Trigonal Ta3Nb2 from first principles

Ta3Nb2 was modelled from Ta3Mo2 (R-3m) by replacing Mo by Nb.

Method
The geometry is from r2SCAN (our DFT code, 500 eV cutoff) under symmetry constraints. Single-point runs followed with RPA@r2SCAN (VASP). Values from the hybrid HSE06 (our DFT code) and PBEsol (our DFT code) follow a separate relaxation.

Computing times, on virtual CPUs of a shared AMD EPYC server
Method | k-points | One run
r2SCAN (our DFT code) | 9×9×9 | 55 s on 1 CPU
r2SCAN (VASP) | 9×9×9 | not given
PBEsol (our DFT code) | 9×9×9 | 24 s on 1 CPU
SCAN (VASP) | 9×9×9 | not given
OFR2 (VASP) | 9×9×9 | not given
HISS (our DFT code) | 7×7×7 | 39 s on 4 CPUs
HSE06 (our DFT code) | 7×7×7 | 30 s on 4 CPUs
RPA@r2SCAN (VASP) | n/a | not given
PBEsol+DMFT (w2dynamics) | 10×10×10 | not given
One run is the wall time to compute the 5-atom cell from scratch, at fixed geometry with those k-points, plus any analysis of its bands, orbitals and charges, which differs between methods. The RPA's time for a cell covers about twenty starts of its program, on the primitive cell and several k-meshes, which count as one run. DMFT's k-points and times are for primitive cells, which can have fewer atoms, and one run covers its bands and all the iterations of its loop.

The RPA's numerical error is about 5 meV per atom in a crystal with a clear gap and 15 in one without, or at times three times that, so it doesn't resolve smaller differences. HSE06 tends to make a metal's bands too wide and its moments too large, so a GGA is often nearer to measurement. The density of states is a broadened average over interpolated bands, and can be 20% or more from the value at the Fermi level itself.

Structure
data_Ta3Nb2
_symmetry_space_group_name_H-M 'R-3m'
_symmetry_Int_Tables_number 166
_cell_length_a 4.681
_cell_length_b 4.681
_cell_length_c 14.235
_cell_angle_alpha 90
_cell_angle_beta 90
_cell_angle_gamma 120
loop_
_atom_site_label
_atom_site_fract_x
_atom_site_fract_y
_atom_site_fract_z
Nb1 0 0 0.4028
Ta1 0 0 0
Ta2 0 0 0.203

Properties
Formation energy (eV/atom): r2SCAN gives −0.002, HSE06 gives −0.014, PBEsol gives −0.006, RPA@r2SCAN gives 0.004
Volume per atom (Å³): r2SCAN gives 18.01, HSE06 gives 18.00, PBEsol gives 17.59
Bulk modulus (GPa): HSE06 gives 193, PBEsol gives 198
Density of states at E_F (states/eV per atom): r2SCAN gives 1.26, HSE06 gives 0.98, PBEsol gives 1.30
Shear modulus (GPa): PBEsol gives 61
Debye temperature from elasticity (K): PBEsol gives 272
Highest phonon at Γ (cm⁻¹): r2SCAN gives 185, PBEsol gives 187

It has no band gap in r2SCAN, and the states at the Fermi level are mainly Ta d and Nb d. It has none in HISS or HSE06 either. The machine-learned potential PET-OMat-S disagrees on the shear modulus, giving 25 GPa. Dynamical mean-field theory (PBEsol+DMFT in w2dynamics; U = 3 eV and J = 0.48 eV on Nb d) describes the paramagnet at 600 K. Such results depend on U and J. The paramagnet is a Fermi liquid. It has a mass enhancement of 1.0 and no large unscreened d moment.

Stability
At 0 K, r2SCAN finds no imaginary vibration at the zone centre.